Relaxed structures: VMoNbS6

One point defect at a time was put into a sheet of VMoNbS6: S vacancy (next to 1 Mo and 2 Nb); S vacancy (next to 2 Mo and 1 V); S vacancy (next to 1 Nb and 2 V). The perfect cell has 27 atoms. Its lattice was held, and the atoms relaxed.

A sheet of VMoNbS6, relaxed in r2SCAN:
27
Lattice="7.3301 6.3669 0 -9.1721 3.1845 0 0 0 16.1871" pbc="T T F"
S -4.333 2.467 6.529
S 3.611 5.65 6.529
S -4.947 5.65 6.529
S -1.159 1.428 6.638
S -7.368 3.532 6.561
S 1.19 3.532 6.561
S -1.773 4.611 6.638
S 0.576 6.715 6.561
S -2.387 7.795 6.638
Mo 2.4 2.114 8.099
V -9.049 3.208 8.099
V -0.491 3.208 8.099
Nb -3.718 4.236 8.099
Nb 4.84 4.236 8.099
Mo 1.786 5.298 8.099
V -1.105 6.391 8.099
Nb 4.226 7.419 8.099
Mo 1.172 8.482 8.099
S -1.159 1.428 9.56
S -7.368 3.532 9.637
S 1.19 3.532 9.637
S -1.773 4.611 9.56
S 0.576 6.715 9.637
S -2.387 7.795 9.56
S -4.333 2.467 9.668
S 3.611 5.65 9.668
S -4.947 5.65 9.668

A sheet of VMoNbS6, relaxed in PBEsol:
27
Lattice="7.2189 6.2714 0 -9.0333 3.1372 0 0 0 16.1871" pbc="T T F"
S -4.272 2.429 6.522
S -4.877 5.565 6.522
S 3.551 5.564 6.522
S -1.131 1.408 6.634
S -7.257 3.48 6.552
S 1.171 3.479 6.552
S -1.736 4.544 6.634
S 0.567 6.615 6.552
S -2.341 7.681 6.634
Mo 2.358 2.081 8.099
V -8.923 3.159 8.099
V -0.494 3.158 8.099
Nb -3.656 4.174 8.099
Nb 4.773 4.173 8.099
Mo 1.754 5.217 8.099
V -1.099 6.294 8.099
Nb 4.168 7.309 8.099
Mo 1.149 8.354 8.099
S -1.131 1.408 9.564
S -7.257 3.48 9.646
S 1.171 3.479 9.646
S -1.736 4.544 9.564
S 0.567 6.615 9.646
S -2.341 7.681 9.564
S -4.272 2.429 9.675
S -4.877 5.565 9.675
S 3.551 5.564 9.675

A sheet of VMoNbS6, relaxed in r2SCAN+rVV10:
27
Lattice="7.3031 6.3431 0 -9.1381 3.1725 0 0 0 16.1871" pbc="T T F"
S -4.318 2.457 6.524
S -4.929 5.629 6.524
S 3.597 5.628 6.524
S -1.155 1.422 6.637
S -7.341 3.519 6.556
S 1.186 3.519 6.556
S -1.766 4.594 6.637
S 0.574 6.69 6.556
S -2.378 7.766 6.637
Mo 2.39 2.106 8.099
V -9.012 3.197 8.099
V -0.485 3.196 8.099
Nb -3.706 4.22 8.099
Nb 4.821 4.22 8.099
Mo 1.778 5.278 8.099
V -1.097 6.368 8.099
Nb 4.209 7.391 8.099
Mo 1.167 8.45 8.099
S -1.155 1.422 9.561
S -7.341 3.519 9.642
S 1.186 3.519 9.642
S -1.766 4.594 9.561
S 0.574 6.69 9.642
S -2.378 7.766 9.561
S -4.318 2.457 9.673
S -4.929 5.629 9.673
S 3.597 5.628 9.673

A neutral S vacancy (next to 1 Mo and 2 Nb) in a sheet of VMoNbS6, 27-atom cell, relaxed in r2SCAN:
26
Lattice="7.3301 6.3669 0 -9.1721 3.1845 0 0 0 16.1871" pbc="T T F"
S -4.351 2.54 6.521
S 3.622 5.575 6.521
S -1.139 1.432 6.611
S 1.28 3.506 6.583
S -7.294 3.59 6.583
S -1.825 4.615 6.634
S 0.558 6.712 6.587
S -2.434 7.773 6.634
Nb 4.216 7.418 8.032
Mo -6.15 2.145 8.106
V -9.056 3.185 8.068
V -0.506 3.227 8.068
Nb -3.754 4.301 8.105
Mo 1.804 5.273 8.106
V -1.149 6.383 8.121
Nb -4.342 7.346 8.105
Mo 2.437 2.121 8.167
S -1.168 1.426 9.52
S -4.302 2.483 9.646
S -1.791 4.592 9.561
S 3.646 5.646 9.646
S 0.579 6.716 9.617
S -2.41 7.806 9.561
S -7.384 3.538 9.656
S 1.177 3.521 9.656
S -4.938 5.652 9.748

A neutral S vacancy (next to 1 Mo and 2 Nb) in a sheet of VMoNbS6, 27-atom cell, relaxed in PBEsol:
26
Lattice="7.2189 6.2714 0 -9.0333 3.1372 0 0 0 16.1871" pbc="T T F"
S -4.287 2.502 6.515
S 3.564 5.491 6.515
S -1.112 1.412 6.606
S -7.19 3.535 6.574
S 1.254 3.453 6.574
S -1.787 4.551 6.631
S 0.55 6.612 6.579
S -2.386 7.655 6.631
Nb 4.168 7.31 8.032
Mo -6.058 2.106 8.108
V -8.935 3.141 8.064
V -0.512 3.17 8.064
Nb -3.68 4.221 8.108
Mo 1.774 5.2 8.108
V -1.139 6.286 8.127
Nb -4.266 7.258 8.108
Mo 2.375 2.084 8.164
S -1.141 1.406 9.526
S -1.755 4.524 9.569
S 0.575 6.616 9.63
S -2.366 7.693 9.569
S -4.235 2.443 9.655
S -7.281 3.48 9.662
S 1.15 3.47 9.662
S -4.875 5.566 9.73
S 3.591 5.565 9.655

A neutral S vacancy (next to 1 Mo and 2 Nb) in a sheet of VMoNbS6, 27-atom cell, relaxed in r2SCAN+rVV10:
26
Lattice="7.3031 6.3431 0 -9.1381 3.1725 0 0 0 16.1871" pbc="T T F"
S -4.336 2.531 6.517
S 3.608 5.553 6.517
S -1.133 1.426 6.611
S 1.276 3.492 6.578
S -7.267 3.578 6.578
S -1.819 4.598 6.632
S 0.556 6.687 6.579
S -2.425 7.743 6.632
Nb 4.199 7.389 8.033
Mo -6.131 2.138 8.105
V -9.021 3.171 8.069
V -0.504 3.217 8.069
Nb -3.744 4.288 8.103
Mo 1.795 5.251 8.105
V -1.136 6.361 8.119
Nb -4.328 7.315 8.103
Mo 2.432 2.114 8.167
S -1.163 1.421 9.523
S -4.288 2.474 9.65
S -1.785 4.574 9.562
S 3.63 5.624 9.65
S 0.576 6.691 9.622
S -2.403 7.777 9.562
S -7.357 3.526 9.66
S 1.174 3.506 9.66
S -4.917 5.631 9.76

A neutral S vacancy (next to 2 Mo and 1 V) in a sheet of VMoNbS6, 27-atom cell, relaxed in r2SCAN:
26
Lattice="7.3301 6.3669 0 -9.1721 3.1845 0 0 0 16.1871" pbc="T T F"
S -4.312 2.47 6.539
S -4.926 5.655 6.539
S 3.626 5.653 6.487
S -1.097 1.431 6.637
S 1.195 3.526 6.585
S 0.579 6.722 6.585
S -2.328 7.815 6.637
S -1.749 4.616 6.67
Mo 2.471 2.258 8.111
V -0.514 3.171 8.136
Nb -3.718 4.236 8.113
Nb 4.867 4.308 8.088
Mo 1.801 5.301 8.091
V -1.14 6.416 8.136
Nb 4.278 7.362 8.088
Mo 1.292 8.374 8.111
V 7.076 6.318 8.219
S -7.434 3.52 9.097
S -1.765 4.613 9.584
S -1.217 1.468 9.669
S -4.304 2.419 9.673
S 1.214 3.564 9.655
S -4.938 5.706 9.673
S 3.614 5.65 9.688
S 0.611 6.694 9.655
S -2.426 7.736 9.669

A neutral S vacancy (next to 2 Mo and 1 V) in a sheet of VMoNbS6, 27-atom cell, relaxed in PBEsol:
26
Lattice="7.2189 6.2714 0 -9.0333 3.1372 0 0 0 16.1871" pbc="T T F"
S -4.256 2.433 6.529
S -4.861 5.567 6.529
S 3.569 5.568 6.465
S -1.072 1.403 6.636
S 1.17 3.475 6.578
S 0.564 6.618 6.578
S -2.288 7.708 6.636
S -1.714 4.549 6.662
Mo 2.425 2.217 8.113
V -0.518 3.115 8.134
Nb -3.658 4.174 8.111
Nb 4.793 4.241 8.078
Mo 1.782 5.223 8.084
V -1.137 6.324 8.134
Nb 4.212 7.254 8.078
Mo 1.261 8.253 8.113
V 7.003 6.23 8.229
S -7.307 3.47 9.174
S -1.728 4.546 9.582
S -1.207 1.442 9.668
S -4.237 2.38 9.674
S 1.192 3.518 9.656
S -4.863 5.624 9.674
S 3.56 5.566 9.697
S 0.601 6.586 9.656
S -2.398 7.621 9.668

A neutral S vacancy (next to 2 Mo and 1 V) in a sheet of VMoNbS6, 27-atom cell, relaxed in r2SCAN+rVV10:
26
Lattice="7.3031 6.3431 0 -9.1381 3.1725 0 0 0 16.1871" pbc="T T F"
S -4.296 2.461 6.533
S -4.908 5.633 6.533
S 3.613 5.632 6.483
S -1.088 1.425 6.638
S 1.191 3.511 6.58
S 0.577 6.699 6.58
S -2.315 7.789 6.638
S -1.74 4.599 6.664
Mo 2.46 2.243 8.109
V -0.51 3.161 8.136
Nb -3.702 4.221 8.108
Nb 4.849 4.292 8.086
Mo 1.792 5.28 8.09
V -1.133 6.392 8.136
Nb 4.262 7.334 8.086
Mo 1.283 8.349 8.109
V 7.049 6.294 8.229
S -7.408 3.506 9.12
S -1.758 4.596 9.584
S -1.216 1.466 9.673
S -4.29 2.411 9.672
S 1.21 3.549 9.656
S 3.599 5.629 9.689
S -4.921 5.682 9.672
S 0.608 6.671 9.656
S -2.418 7.702 9.673

A neutral S vacancy (next to 1 Nb and 2 V) in a sheet of VMoNbS6, 27-atom cell, spin-polarized, relaxed in r2SCAN:
26
Lattice="7.3301 6.3669 0 -9.1721 3.1845 0 0 0 16.1871" pbc="T T F"
S -4.328 2.451 6.502
S -4.948 5.667 6.502
S -1.173 1.432 6.614
S -7.376 3.531 6.593
S 1.167 3.544 6.593
S 3.616 5.651 6.576
S 0.559 6.696 6.593
S -2.399 7.786 6.614
Nb -3.065 1.078 8.124
Mo 2.421 2.135 8.098
V -9.112 3.196 8.108
Nb -3.885 4.204 8.082
Mo 1.783 5.297 8.137
Nb -4.286 7.411 8.124
Mo 1.199 8.47 8.098
V -0.425 2.995 8.174
V -1.123 6.614 8.174
S -1.752 4.616 8.976
S -7.36 3.534 9.612
S -1.149 1.377 9.654
S -4.343 2.481 9.698
S 1.238 3.507 9.688
S -4.951 5.633 9.698
S 3.629 5.653 9.68
S 0.612 6.756 9.688
S -2.396 7.846 9.654

A neutral S vacancy (next to 1 Nb and 2 V) in a sheet of VMoNbS6, 27-atom cell, spin-polarized, relaxed in PBEsol:
26
Lattice="7.2189 6.2714 0 -9.0333 3.1372 0 0 0 16.1871" pbc="T T F"
S -4.27 2.408 6.507
S -4.883 5.585 6.507
S -1.142 1.411 6.625
S -7.261 3.479 6.557
S 1.128 3.492 6.573
S 3.545 5.563 6.566
S 0.531 6.586 6.573
S -2.349 7.674 6.625
Nb -3.019 1.056 8.123
Mo 2.358 2.099 8.092
V -8.922 3.159 8.1
Nb -3.79 4.148 8.083
Mo 1.734 5.214 8.137
Nb -4.224 7.305 8.123
Mo 1.155 8.337 8.092
V -0.41 2.971 8.172
V -1.09 6.499 8.172
S -1.701 4.551 9.054
S -1.108 1.35 9.638
S -7.243 3.482 9.636
S -2.341 7.743 9.638
S -4.293 2.441 9.688
S 1.209 3.45 9.702
S -4.891 5.546 9.688
S 3.559 5.566 9.685
S 0.59 6.656 9.702

A neutral S vacancy (next to 1 Nb and 2 V) in a sheet of VMoNbS6, 27-atom cell, spin-polarized, relaxed in r2SCAN+rVV10:
26
Lattice="7.3031 6.3431 0 -9.1381 3.1725 0 0 0 16.1871" pbc="T T F"
S -4.309 2.442 6.501
S -4.927 5.646 6.501
S -1.167 1.428 6.615
S -7.35 3.517 6.588
S 1.157 3.531 6.59
S 3.6 5.629 6.573
S 0.552 6.669 6.59
S -2.388 7.756 6.615
Nb -3.055 1.071 8.123
Mo 2.411 2.127 8.096
V -9.073 3.185 8.106
Nb -3.861 4.19 8.082
Mo 1.775 5.277 8.136
Nb -4.272 7.385 8.123
Mo 1.194 8.438 8.096
V -0.426 2.989 8.173
V -1.119 6.582 8.173
S -1.743 4.599 9.005
S -7.333 3.521 9.614
S -1.14 1.371 9.651
S -4.327 2.472 9.698
S 1.231 3.492 9.689
S -4.933 5.612 9.698
S 3.613 5.631 9.681
S 0.606 6.731 9.689
S -2.383 7.819 9.651
